Hg2SeS (P3m1)

Hg2SeS was built from Zn2SeTe (P3m1; itself made from ZnTe by substitution) by replacing Zn by Hg, then replacing Te by S.

How was it computed?
We optimised the atoms and lattice with plane-wave PBE in VASP, keeping the symmetry. For comparison we relaxed it with the machine-learned potential MACE-MPA-0.

Computing times, on virtual CPUs of a shared server
Method | k-points | One run
PBE (VASP) | 7×7×4 | 30 s on 1 CPU
r2SCAN (VASP) | 7×7×4 | 1.7 min on 1 CPU
MACE-MPA-0 | n/a | under 1 s on 1 CPU
One run is the wall time to compute the 4-atom cell from scratch, at fixed geometry with those k-points, plus any analysis of its bands, orbitals and charges, which differs between methods.

The formation energy's elemental references include the S8 molecule.

Where are the atoms?
The crystal is trigonal (P3m1). Its primitive cell in extended XYZ format, in Å:
4
Lattice="2.1684 3.7557 0 2.1684 -3.7557 0 0 0 -7.1041" pbc="T T T"
Hg 2.168 -1.252 -7.03
Hg 2.168 1.252 -3.628
Se 2.168 -1.252 -2.647
S 2.168 1.252 -6.231

What does the calculation predict?
Property | Method and value
Formation energy (eV/atom) | PBE gives −0.153, MACE-MPA-0 gives −0.170
Volume per atom (Å³) | PBE gives 28.93, MACE-MPA-0 gives 29.07
Bulk modulus (GPa) | MACE-MPA-0 gives 43

It has no band gap in PBE. The force field Stillinger-Weber disagrees on the volume per atom, giving 26.57 Å³.

What is known of its stability?
At 0 K, MACE-MPA-0 finds no imaginary vibration in a supercell of 16 atoms.